Crystal record: Ga5P2AsSb2 (R3m)

Ga5P2AsSb2 was modelled from In5P2AsSb2 (R3m; itself made from InP by substitution) by replacing In by Ga.

The DFT code relaxed the cell in r2SCAN, with the DFT code's soft PAW datasets, plane waves to 500 eV, Gaussian smearing of 0.02 eV. That geometry also served for the hybrid HSE06.

Computing times, on virtual CPUs of a shared AMD EPYC server
Method | k-points | One run
r2SCAN | 7×7×7 | 2.4 min on 1 CPU
r2SCAN+SOC | 7×7×7 | 2.6 min on 2 CPUs
HSE06 | 4×4×4 | 85 s on 2 CPUs
r2SCANh | 4×4×4 | 52 s on 4 CPUs
One run is the wall time to compute the 10-atom cell from scratch, at fixed geometry with those k-points, plus any analysis of its bands, orbitals and charges, which differs between methods.

Spin-orbit coupling is left out of the properties listed below, though the crystal holds Sb. The formation energy's elemental references include orthorhombic P. For the thermal conductivity, force constants were fitted to randomly displaced supercells, with k-meshes of their own, for the phonons' Boltzmann equation with three-phonon, four-phonon and isotope scattering. The crystal is perfect, ordered and at its 0 K volume, and conduction and scattering by electrons are left out. With r2SCAN or PBEsol, half of about 90 measured crystals came within a fifth and nine in ten within a factor of 2, not counting the softest and most anharmonic, for which no value is given. Where a gap was too narrow for Born charges, long-range dipole forces are left out, which in tests changed a value by up to about 10%. A random alloy can conduct several times less than an ordered one, and tens of times less if its masses differ widely. A learned potential lacks long-range dipole forces, and is typically 10 to 25% from DFT.

Method | Band gap (eV) | Formation energy (eV/atom) | Volume per atom (Å³) | Mean lattice thermal conductivity at 300 K (W/(m K))
r2SCAN | 0.00 | −0.320 | 24.08 | 19.4
HSE06 | 0.33 | n/a | n/a | n/a

It has no band gap in r2SCAN.

At 0 K, r2SCAN finds no imaginary vibration at the zone centre.

Trigonal, R3m (No. 160, hexagonal axes), with a = 4.081 Å, c = 50.087 Å
P 3a (0, 0, 0.7475), 3a (0, 0, 0.3527)
As 3a (0, 0, 0.5500)
Ga 3a (0, 0, 0.0051), 3a (0, 0, 0.5989), 3a (0, 0, 0.2009), 3a (0, 0, 0.7945), 3a (0, 0, 0.4000)
Sb 3a (0, 0, 0.9523), 3a (0, 0, 0.1481)